Relaxed structures: Ti2CSi

In Ti2CSi, every Ti atom was replaced by Zr, Nb, Hf or Ta. Each began in the structure of Ti2CSi, and the atoms and the lattice relaxed within its symmetry.

Ti2CSi (Pmc21), relaxed in r2SCAN:
{"group": "Pmc2_1", "cell": {"a": 3.179, "b": 4.707, "c": 6.317}, "sites": [["C", "2a", 0, 0.38, 0.0419], ["Si", "2b", 0.5, 0.1303, 0.9642], ["Ti", "2a", 0, 0.1555, 0.669], ["Ti", "2b", 0.5, 0.3754, 0.3249]]}

Nb2CSi (Pmc21), relaxed in PBEsol:
{"group": "Pmc2_1", "cell": {"a": 3.125, "b": 5.537, "c": 6.346}, "sites": [["C", "2a", 0, 0.4831, 0.5692], ["Nb", "2a", 0, 0.1236, 0.6557], ["Nb", "2b", 0.5, 0.4101, 0.3122], ["Si", "2b", 0.5, 0.1535, 0.9629]]}

Hf2CSi (Pmc21), unstable to distortion according to a learned potential, relaxed in PBEsol:
{"group": "Pmc2_1", "cell": {"a": 3.379, "b": 4.97, "c": 6.614}, "sites": [["C", "2a", 0, 0.3896, 0.0436], ["Hf", "2a", 0, 0.1446, 0.6707], ["Hf", "2b", 0.5, 0.3781, 0.3218], ["Si", "2b", 0.5, 0.1316, 0.9639]]}

Ta2CSi (Pmc21), relaxed in PBEsol:
{"group": "Pmc2_1", "cell": {"a": 3.109, "b": 5.579, "c": 6.303}, "sites": [["C", "2a", 0, 0.4795, 0.5699], ["Si", "2b", 0.5, 0.1553, 0.963], ["Ta", "2a", 0, 0.1207, 0.6543], ["Ta", "2b", 0.5, 0.4108, 0.3127]]}

Zr2CSi (Pmc21), held on the lattice of Ti2CSi, relaxed in r2SCAN:
{"group": "Pmc2_1", "cell": {"a": 3.179, "b": 4.706, "c": 6.316}, "sites": [["C", "2a", 0, 0.3635, 0.0399], ["Si", "2b", 0.5, 0.1328, 0.9658], ["Zr", "2a", 0, 0.1498, 0.6701], ["Zr", "2b", 0.5, 0.3752, 0.3242]]}

Zr2CSi (Pmc21), held on the lattice of Ti2CSi, relaxed in PBEsol:
{"group": "Pmc2_1", "cell": {"a": 3.166, "b": 4.684, "c": 6.261}, "sites": [["C", "2a", 0, 0.364, 0.0402], ["Si", "2b", 0.5, 0.1311, 0.9661], ["Zr", "2a", 0, 0.1512, 0.67], ["Zr", "2b", 0.5, 0.377, 0.3238]]}
